Ca3CrReSe7 (I4mm)

Ca3CrReSe7 was modelled from Ca3MnReO7 (I4mm; itself made from Ca3Mn2O7 by substitution) by replacing O by Se, then replacing Mn by Cr.

Method
Structure relaxed by PBEsol in the program VASP. Relaxed separately: the machine-learned potential PET-OMat-S.

Computing times, on virtual CPUs of a shared server
Method | k-points | One run
PBEsol (VASP) | 8×8×8 | 5.1 min on 16 CPUs
PET-OMat-S | n/a | under 1 s on 1 CPU
One run is the wall time to compute the 12-atom cell from scratch, at fixed geometry with those k-points, plus any analysis of its bands, orbitals and charges, which differs between methods.

A machine-learned potential finds that this structure, once disturbed, distorts and gains at least 146 meV per atom. The density of states is a broadened average over interpolated bands, and can be 20% or more from the value at the Fermi level itself. The spins were started parallel, and another order may lie lower.

Structure
The crystal is tetragonal (I4mm). Its primitive cell in extended XYZ format, in Å:
12
Lattice="0 -4.2592 0 -4.2592 0 0 2.1296 -2.1296 -15.8434" pbc="T T T"
Se -2.13 -2.13 -15.733
Se 0 -4.259 -6.443
Se -2.13 -2.13 -9.101
Se -2.13 -4.259 -2.887
Se 0 -2.13 -2.887
Se 0 -2.13 -12.144
Se -2.13 -4.259 -12.144
Ca -2.13 -2.13 -0.596
Ca 0 -4.259 -9.491
Ca -2.13 -2.13 -6.308
Cr 0 -4.259 -4.019
Re -2.13 -2.13 -13.308

Stability
At 0 K, PET-OMat-S finds it unstable, with imaginary vibration at the zone centre (down to 87i cm⁻¹).

Properties
Method | Formation energy (eV/atom) | Spin moment per atom (μB) | Volume per atom (Å³) | Density of states within 0.4 eV of E_F (states/eV per atom)
PBEsol | −0.795 | 0.29 | 23.95 | 0.55
PET-OMat-S | −0.805 | n/a | 25.48 | n/a

It has no band gap in PBEsol, and the states at the Fermi level are mainly Re d and Se p.